Relaxed structures: MgH2

One point defect at a time was put into MgH2: H vacancy (2-fold site); Mg vacancy; O interstitial. The perfect cell has 72 atoms. Its lattice was held, and the atoms relaxed.

A neutral H vacancy (2-fold site) in MgH2 (Imma), 72-atom cell, spin-polarized, relaxed in PBEsol:
{"group": "C2/m", "cell": {"a": 12.393, "b": 22.96, "c": 10.485, "beta": 126.23}, "sites": [["H", "2d", 0, 0.5, 0.5], ["H", "4e", 0.25, 0.25, 0], ["H", "4g", 0, 0.0844, 0], ["H", "4g", 0, 0.2505, 0], ["H", "4g", 0, 0.415, 0], ["H", "4h", 0, 0.1734, 0.5], ["H", "4h", 0, 0.3314, 0.5], ["H", "4i", 0.0336, 0, 0.8321], ["H", "4i", 0.0412, 0.5, 0.8387], ["H", "4i", 0.2461, 0, 0.5018], ["H", "8j", 0.0334, 0.083, 0.345], ["H", "8j", 0.0438, 0.1662, 0.8378], ["H", "8j", 0.0441, 0.4169, 0.3398], ["H", "8j", 0.0482, 0.3337, 0.8397], ["H", "8j", 0.0513, 0.2504, 0.3393], ["H", "8j", 0.2487, 0.0808, 0.9983], ["H", "8j", 0.2491, 0.163, 0.4975], ["Mg", "4i", 0.0656, 0, 0.398], ["Mg", "4i", 0.0728, 0.5, 0.3921], ["Mg", "8j", 0.0684, 0.0824, 0.8874], ["Mg", "8j", 0.0697, 0.2502, 0.89], ["Mg", "8j", 0.0699, 0.1671, 0.3913], ["Mg", "8j", 0.0706, 0.3337, 0.3905], ["Mg", "8j", 0.071, 0.4171, 0.8909]]}

A neutral O interstitial in MgH2 (Imma), 72-atom cell, relaxed in PBEsol:
73
Lattice="0 -6.1967 -8.4576 0 6.1967 -8.4576 11.48 6.1967 0" pbc="T T T"
Mg 9.526 4.575 -16.005
H 7.622 4.596 -15.546
H 9.533 4.704 -14.051
H 5.714 4.711 -14.025
Mg 7.63 4.782 -13.604
Mg 11.433 4.77 -13.613
H 3.659 0.227 -12.906
H 11.451 6.437 -12.887
H 7.645 6.459 -12.899
H 11.421 3.341 -12.48
H 3.786 3.375 -12.458
H 7.641 3.375 -12.458
H 5.714 0.333 -11.852
Mg 3.759 1.693 -11.776
Mg 7.669 1.693 -11.776
Mg 7.624 7.876 -11.759
Mg 11.453 7.866 -11.762
O 5.714 1.217 -11.433
H 1.88 1.595 -11.318
H 9.548 1.595 -11.318
H 9.539 7.833 -11.328
H 11.452 1.492 -9.816
H 3.792 1.723 -9.794
H 7.635 1.723 -9.794
H 7.627 7.725 -9.811
H 11.455 7.689 -9.816
Mg 5.714 1.43 -9.386
Mg 1.897 1.486 -9.368
Mg 9.531 1.486 -9.368
Mg 5.714 7.636 -9.373
Mg 9.543 7.659 -9.379
H 1.977 -0.203 -8.69
H 9.45 -0.203 -8.69
H 1.92 5.982 -8.672
H 5.714 5.962 -8.653
H 9.508 5.982 -8.672
H 5.714 -0.207 -8.601
H 1.864 -3.297 -8.262
H 5.714 9.071 -8.253
H 9.564 9.097 -8.262
H 5.714 2.84 -8.199
H 1.778 2.873 -8.203
H 9.649 2.873 -8.203
Mg 5.714 -1.658 -7.515
Mg 1.901 -1.621 -7.547
Mg 5.714 4.53 -7.524
Mg 1.86 4.557 -7.543
Mg 9.568 4.557 -7.543
H 3.806 -1.601 -7.088
H 3.788 4.585 -7.101
H 7.639 4.585 -7.101
H 11.477 4.711 -7.116
H 11.43 10.908 -7.116
H 1.895 -1.493 -5.594
H 1.854 4.639 -5.599
H 9.573 4.639 -5.599
H 5.714 4.808 -5.563
Mg 3.757 4.758 -5.172
Mg 7.671 4.758 -5.172
Mg 11.474 4.77 -5.155
Mg 3.798 -1.414 -5.146
H 3.783 0.262 -4.442
H 7.768 6.424 -4.448
H 11.457 6.437 -4.429
H 0.006 -2.855 -4.023
H 3.844 3.353 -4.018
H 7.584 3.353 -4.018
Mg 3.803 1.68 -3.302
Mg 11.454 7.866 -3.304
H 1.889 1.637 -2.871
H 5.714 1.581 -2.865
H 3.8 1.528 -1.353
Mg 1.884 1.463 -0.922
